Trigonal Na4CuBr5 from first principles

This crystal was built from Li4CuBr5 (R3m) by replacing Li by Na.

How was it computed?
We optimised the atoms and lattice with plane-wave HSE06 in VASP, keeping the symmetry. For comparison we relaxed it with r2SCAN (VASP) and the machine-learned potential PET-MAD-S 1.6.

Computing times, on virtual CPUs of a shared Intel Xeon server
Method | k-points | One run
HSE06 (VASP) | 3×3×3 | 4.9 min on 16 CPUs
r2SCAN (VASP) | 6×6×6 | 2.9 min on 12 CPUs
HSE12 (VASP) | 3×3×3 | 2.7 min on 16 CPUs
PET-MAD-S 1.6 | n/a | under 1 s on 1 CPU
One run is the wall time to compute the 10-atom cell from scratch, at fixed geometry with those k-points, plus any analysis of its bands, orbitals and charges, which differs between methods. Semilocal runs correct the energies, forces and stresses of HSE06 (VASP) for a coarse k-mesh, and a single run's time leaves them out.

A machine-learned potential finds that this structure, once disturbed, distorts and gains at least 17 meV per atom. The formation energy's elemental references include the Br2 molecule. The HSE06 k-mesh is coarse, which can put its gap about 0.1 eV off.

Where are the atoms?
The crystal is trigonal (R3m). Its primitive cell in extended XYZ format, in Å:
10
Lattice="-2.2273 0 -3.8579 -2.2273 0 3.8579 2.2273 18.9322 1.286" pbc="T T T"
Na -2.227 18.828 1.286
Na -2.227 7.836 1.286
Na 0 14.862 2.572
Na -2.227 3.864 -1.286
Cu 0 11.378 0
Br -2.227 15.994 1.286
Br -2.227 4.999 1.286
Br 0 12.018 2.572
Br -2.227 1.03 -1.286
Br 0 8.915 0

What is known of its stability?
At 0 K, PET-MAD-S 1.6 finds a vibration that is very soft or unstable.

What does the calculation predict?
Method | Band gap (eV) | Formation energy (eV/atom) | Volume per atom (Å³) | Harmonic-mean electron mass (m_e)
HSE06 | 2.94 | −1.432 | 32.54 | n/a
r2SCAN | 1.54 | −1.500 | 31.43 | 0.399
PET-MAD-S 1.6 | n/a | −1.496 | 31.48 | n/a

In HSE06 the gap is direct; the valence edge is mainly Cu d and Br p. Local-orbital LDA in the program SIESTA disagrees on the volume per atom, giving 28.63 Å³.